Computed properties of Cs5KBr6 (C2/m)

This crystal was modelled from Cs5KCl6 (C2/m; itself made from CsCl by substitution) by replacing Cl by Br.

VASP relaxed the cell in PBE, with PBE PAW potentials (K_sv, Br, Cs_sv), a 450 eV cutoff, Gaussian smearing of 0.02 eV. That geometry also served for the hybrid HSE06 (VASP) and rSCAN (GPAW). A copy was also relaxed with the machine-learned potential PET-OMAD-S.

Computing times, on virtual CPUs of a shared server
Method | k-points | One run
PBE (VASP) | 4×4×3 | not given
rSCAN (GPAW) | 4×4×3 | 11 min on 2 CPUs
HSE06 (VASP) | 2×2×2 | not given
PET-OMAD-S | n/a | under 1 s on 1 CPU
One run is the wall time to compute the 12-atom cell from scratch, at fixed geometry with those k-points, plus any analysis of its bands, orbitals and charges, which differs between methods.

The formation energy's elemental references include the Br2 molecule.

data_Cs5KBr6
_symmetry_space_group_name_H-M 'C2/m'
_symmetry_Int_Tables_number 12
_cell_length_a 12.354
_cell_length_b 8.692
_cell_length_c 9.673
_cell_angle_alpha 90
_cell_angle_beta 108.62
_cell_angle_gamma 90
loop_
_atom_site_label
_atom_site_fract_x
_atom_site_fract_y
_atom_site_fract_z
Br1 0.0813 0.2435 0.3251
Br2 0.25 0.25 0
K1 0 0 0
Cs1 0.3332 0 0.3327
Cs2 0.1671 0 0.6686
Cs3 0 0.5 0

Cs has 8 Br at 3.72 to 3.85 Å; K has 8 Br at 3.66 to 3.78 Å.

Property | Method and value
Band gap (eV) | PBE gives 4.09, HSE06 gives 5.26, rSCAN gives 4.75
Formation energy (eV/atom) | PBE gives −1.814, PET-OMAD-S gives −1.861
Volume per atom (Å³) | PBE gives 41.01, PET-OMAD-S gives 36.98
Bulk modulus (GPa) | PET-OMAD-S gives 16
Harmonic-mean electron mass (m_e) | PBE gives 0.342, rSCAN gives 0.353
Harmonic-mean hole mass (m_e) | rSCAN gives 1.45

In PBE the gap is nearly direct; the valence edge is mainly Br p; the conduction edge is mainly Br s and Cs s.

At 0 K, PET-OMAD-S finds no imaginary vibration in a supercell of 48 atoms.